Relaxed structures: NbMoS2Se2

One point defect at a time was put into NbMoS2Se2: Mo-on-Se antisite; Mo vacancy; Se-on-Mo antisite. The perfect cell has 24 atoms. Its lattice was held, and the atoms relaxed.

A neutral Mo-on-Se antisite in NbMoS2Se2 (P-6m2), 24-atom cell, relaxed in rev-vdW-DF2 (VASP):
{"group": "P3m1", "cell": {"a": 6.628, "c": 12.491}, "sites": [["Mo", "1a", 0, 0, 0.2308], ["Mo", "1b", "1/3", "2/3", 0.0075], ["Mo", "3d", 0.3236, 0.1618, 0.0138], ["Nb", "1a", 0, 0, 0.4841], ["Nb", "3d", 0.0033, 0.5016, 0.4814], ["S", "1b", "1/3", "2/3", 0.3574], ["S", "1b", "1/3", "2/3", 0.609], ["S", "3d", 0.3233, 0.1617, 0.3535], ["S", "3d", 0.3354, 0.1677, 0.608], ["Se", "1a", 0, 0, 0.8788], ["Se", "3d", 0.008, 0.504, 0.1426], ["Se", "3d", 0.5036, 0.0073, 0.8781]]}

A neutral Mo vacancy in NbMoS2Se2 (P-6m2), 24-atom cell, relaxed in rev-vdW-DF2 (VASP):
{"group": "P-6m2", "cell": {"a": 6.628, "c": 12.491}, "sites": [["Mo", "3j", 0.0014, 0.5007, 0], ["Nb", "1f", "2/3", "1/3", 0.5], ["Nb", "3k", 0.1675, 0.3349, 0.5], ["S", "2g", 0, 0, 0.3751], ["S", "6n", 0.5003, 0.0005, 0.3739], ["Se", "2i", "2/3", "1/3", 0.1339], ["Se", "6n", 0.1658, 0.3317, 0.1318]]}

A neutral Se-on-Mo antisite in NbMoS2Se2 (P-6m2), 24-atom cell, relaxed in rev-vdW-DF2 (VASP):
{"group": "Amm2", "cell": {"a": 12.491, "b": 6.628, "c": 11.48}, "sites": [["Mo", "2a", 0, 0, 0.6559], ["Mo", "4d", 0, 0.2309, 0.4081], ["Nb", "2b", 0.5, 0, 0.3246], ["Nb", "2b", 0.5, 0, 0.823], ["Nb", "4e", 0.5, 0.2499, 0.5802], ["S", "4c", 0.3723, 0, 0.6596], ["S", "4c", 0.3732, 0, 0.1605], ["S", "8f", 0.3764, 0.2484, 0.9109], ["Se", "2a", 0, 0, 0.2252], ["Se", "4c", 0.1301, 0, 0.8263], ["Se", "4c", 0.1643, 0, 0.3672], ["Se", "8f", 0.1341, 0.2446, 0.573]]}
